Na2ZrWS4 (P-6m2)

The starting structure is that of NaNbS2 (P6_3/mmc), with Nb replaced by equal parts of Zr and W in one ordered arrangement.

The geometry is from PBE (VASP, 450 eV cutoff) under symmetry constraints. Single-point runs followed with SCAN (GPAW). Values from the machine-learned potential PET-OMAD-S follow a separate relaxation.

Computing times, on virtual CPUs of a shared server
Method | k-points | One run
PBE (VASP) | 13×13×3 | not given
SCAN (GPAW) | 13×13×3 | 3 min on 4 CPUs
PET-OMAD-S | n/a | under 1 s on 1 CPU
One run is the wall time to compute the 8-atom cell from scratch, at fixed geometry with those k-points, plus any analysis of its bands, orbitals and charges, which differs between methods.

A machine-learned potential finds that this structure, once disturbed, distorts and gains at least 13 meV per atom. The density of states is a broadened average over interpolated bands, and can be 20% or more from the value at the Fermi level itself. The formation energy's elemental references include the S8 molecule. The k-mesh alone can make changes of about 3% in the density of states, so its trend here is hardly resolved.

The crystal is hexagonal (P-6m2). Its primitive cell in POSCAR format:
Na2ZrWS4
1.0
0 -3.0504 1.7612
0 3.0504 1.7612
-14.1375 0 0
Na S Zr W
2 4 1 1
Direct
0 0 0.7463
0 0 0.2537
0.3333 0.6667 0.8996
0.3333 0.6667 0.1004
0.6667 0.3333 0.3848
0.6667 0.3333 0.6152
0 0 0.5
0 0 0

At 0 K, PET-OMAD-S finds it unstable, with imaginary vibration in a supercell of 32 atoms (down to 67i cm⁻¹).

Formation energy (eV/atom): PBE gives −1.012, PET-OMAD-S gives −1.111
Volume per atom (Å³): PBE gives 18.99, PET-OMAD-S gives 18.12
Bulk modulus (GPa): PET-OMAD-S gives 68
Density of states at E_F (states/eV per atom): PBE gives 0.72, SCAN gives 0.58

It has no band gap in PBE, and the states at the Fermi level are mainly W d and Zr d.